Relaxed structures: NiSi2

In NiSi2, every Si atom was replaced by V, Fe or Cu. Each began in the structure of NiSi2, and the atoms and the lattice relaxed within its symmetry.

NiV2 (Fm-3m), unstable to distortion according to a learned potential, relaxed in PBE (Quantum ESPRESSO):
{"group": "Fm-3m", "cell": {"a": 5.586}, "sites": [["Ni", "4a", 0, 0, 0], ["V", "8c", 0.25, 0.25, 0.25]]}

NiFe2 (Fm-3m), spin-polarized, relaxed in PBE (Quantum ESPRESSO):
{"group": "Fm-3m", "cell": {"a": 5.488}, "sites": [["Fe", "8c", 0.25, 0.25, 0.25], ["Ni", "4a", 0, 0, 0]]}

NiCu2 (Fm-3m), relaxed in PBE (Quantum ESPRESSO):
{"group": "Fm-3m", "cell": {"a": 5.483}, "sites": [["Cu", "8c", 0.25, 0.25, 0.25], ["Ni", "4a", 0, 0, 0]]}
